Relaxed structures: CaHfNi2

Films of CaHfNi2 with (110) faces were cut to different thicknesses. Each has the bulk's composition, and bare surfaces. Indices refer to the conventional cell of the ordered crystal (P4/mmm). The in-plane lattice was held at the bulk's, and all atoms relaxed.

The (110) surface of CaHfNi2 (P4/mmm), 4.5 Å film, relaxed in r2SCAN (VASP):
8
Lattice="6.8459 0 0 0 4.5675 0 0 0 15.2711" pbc="T T F"
Ca 0 2.284 6.281
Hf 3.423 2.284 6.491
Ni 2.073 0 6.823
Ni 4.773 0 6.823
Ni 2.073 2.284 8.448
Ni 4.773 2.284 8.448
Hf 3.423 0 8.78
Ca 0 0 8.99

The (110) surface of CaHfNi2 (P4/mmm), 4.5 Å film, relaxed in PBEsol (VASP):
8
Lattice="6.7722 0 0 0 4.5421 0 0 0 15.2711" pbc="T T F"
Ca 0 2.271 6.292
Hf 3.386 2.271 6.488
Ni 2.037 0 6.83
Ni 4.735 0 6.83
Ni 2.037 2.271 8.441
Ni 4.735 2.271 8.441
Hf 3.386 0 8.783
Ca 0 0 8.979

The (110) surface of CaHfNi2 (P4/mmm), 6.8 Å film, relaxed in r2SCAN (VASP):
12
Lattice="6.8459 0 0 0 4.5675 0 0 0 17.5421" pbc="T T F"
Ca 0 2.284 6.097
Hf 3.423 2.284 6.613
Ni 2.097 0 6.674
Ni 4.749 0 6.674
Ca 0 0 8.771
Hf 3.423 0 8.771
Ni 2.081 2.284 8.771
Ni 4.765 2.284 8.771
Ni 2.097 0 10.868
Ni 4.749 0 10.868
Hf 3.423 2.284 10.929
Ca 0 2.284 11.445

The (110) surface of CaHfNi2 (P4/mmm), 6.8 Å film, relaxed in PBEsol (VASP):
12
Lattice="6.7722 0 0 0 4.5421 0 0 0 17.5421" pbc="T T F"
Ca 0 2.271 6.133
Hf 3.386 2.271 6.622
Ni 2.062 0 6.682
Ni 4.711 0 6.682
Ca 0 0 8.771
Hf 3.386 0 8.771
Ni 2.047 2.271 8.771
Ni 4.725 2.271 8.771
Ni 2.062 0 10.86
Ni 4.711 0 10.86
Hf 3.386 2.271 10.92
Ca 0 2.271 11.409

The (110) surface of CaHfNi2 (P4/mmm), 9.1 Å film, relaxed in r2SCAN (VASP):
16
Lattice="6.8459 0 0 0 4.5675 0 0 0 19.8131" pbc="T T F"
Ca 0 2.284 6.086
Hf 3.423 2.284 6.559
Ni 2.106 0 6.723
Ni 4.739 0 6.723
Ni 2.079 2.284 8.649
Ni 4.767 2.284 8.649
Ca 0 0 8.692
Hf 3.423 0 8.829
Hf 3.423 2.284 10.984
Ca 0 2.284 11.121
Ni 2.079 0 11.164
Ni 4.767 0 11.164
Ni 2.106 2.284 13.09
Ni 4.739 2.284 13.09
Hf 3.423 0 13.254
Ca 0 0 13.727

The (110) surface of CaHfNi2 (P4/mmm), 9.1 Å film, relaxed in PBEsol (VASP):
16
Lattice="6.7722 0 0 0 4.5421 0 0 0 19.8131" pbc="T T F"
Ca 0 2.271 6.136
Hf 3.386 2.271 6.565
Ni 2.069 0 6.741
Ni 4.703 0 6.741
Ni 2.05 2.271 8.647
Ni 4.722 2.271 8.647
Ca 0 0 8.711
Hf 3.386 0 8.835
Hf 3.386 2.271 10.979
Ca 0 2.271 11.103
Ni 2.05 0 11.166
Ni 4.722 0 11.166
Ni 2.069 2.271 13.072
Ni 4.703 2.271 13.072
Hf 3.386 0 13.248
Ca 0 0 13.678
